Relaxed structures: LiGaTe2

In LiGaTe2, every Te atom was replaced by S or Se. Each began in the structure of LiGaTe2, and the atoms and the lattice relaxed within its symmetry.

LiGaS2 (R3m), relaxed in PBEsol (VASP):
{"group": "R3m", "cell": {"a": 3.768, "c": 19.161}, "sites": [["Ga", "3a", 0, 0, 0.9895], ["Li", "3a", 0, 0, 0.5077], ["S", "3a", 0, 0, 0.3753], ["S", "3a", 0, 0, 0.8775]]}

LiGaSe2 (R3m), relaxed in PBEsol (VASP):
{"group": "R3m", "cell": {"a": 3.985, "c": 19.985}, "sites": [["Ga", "3a", 0, 0, 0.9894], ["Li", "3a", 0, 0, 0.509], ["Se", "3a", 0, 0, 0.3764], ["Se", "3a", 0, 0, 0.8752]]}
